Orthorhombic AgAlTe2 from first principles

The starting structure is a calculated one from the Alexandria database (agm003625366).

Our DFT code relaxed the cell in r2SCAN, with our DFT code's soft PAW datasets, plane waves to 500 eV, Gaussian smearing of 0.1 eV. A copy was also relaxed with the hybrid HSE06 (VASP), PBEsol (our DFT code) and the machine-learned potential PET-OMat-S.

Computing times, on virtual CPUs of a shared AMD EPYC server
Method | k-points | One run
r2SCAN (our DFT code) | 9×5×6 | 2.5 min on 1 CPU
r2SCAN (VASP) | 9×5×6 | not given
PBEsol (our DFT code) | 9×5×6 | 84 s on 1 CPU
r2SCAN+SOC (our DFT code) | 9×5×6 | 1.7 min on 4 CPUs
SCAN+rVV10 (VASP) | 9×5×6 | not given
HSE06 (VASP) | 4×2×3 | not given
PET-OMat-S | n/a | under 1 s on 1 CPU
One run is the wall time to compute the 8-atom cell from scratch, at fixed geometry with those k-points, plus any analysis of its bands, orbitals and charges, which differs between methods. Semilocal runs correct the energies, forces and stresses of HSE06 (VASP) for a coarse k-mesh, and a single run's time leaves them out.

Spin-orbit coupling is left out of the properties listed below, though the crystal holds Te. The HSE06 k-mesh is coarse, which can put its gap about 0.05 eV off. The density of states is a broadened average over interpolated bands, and can be 20% or more from the value at the Fermi level itself.

The crystal is orthorhombic (Pmn21). Its primitive cell in extended XYZ format, in Å:
8
Lattice="0 0 4.4281 8.9184 0 0 0 6.2905 0" pbc="T T T"
Al 5.61 6.018 0
Al 3.309 2.873 2.214
Ag 1.208 6.274 0
Ag 7.71 3.129 2.214
Te 3.416 4.482 0
Te 5.502 1.337 2.214
Te 7.785 4.752 0
Te 1.134 1.607 2.214

Property | Method and value
Band gap (eV) | r2SCAN gives 0.32, HSE06 gives 0.65, PBEsol gives 0.00
Formation energy (eV/atom) | r2SCAN gives −0.358, HSE06 gives −0.413, PBEsol gives −0.225, PET-OMat-S gives −0.297
Volume per atom (Å³) | r2SCAN gives 31.05, HSE06 gives 31.11, PBEsol gives 30.14, PET-OMat-S gives 31.88
Bulk modulus (GPa) | PBEsol gives 45, PET-OMat-S gives 38
Density of states at E_F (states/eV per atom) | PBEsol gives 0.03
Shear modulus (GPa) | PBEsol gives 15, PET-OMat-S gives 13

In r2SCAN the gap is indirect; the valence edge is mainly Te p; the conduction edge is mainly Al s and Te s.

A sample of this composition has been made, with a cell that fits I-42d (quoted by Yuan et al., 2023).

At 0 K, r2SCAN finds no imaginary vibration at the zone centre.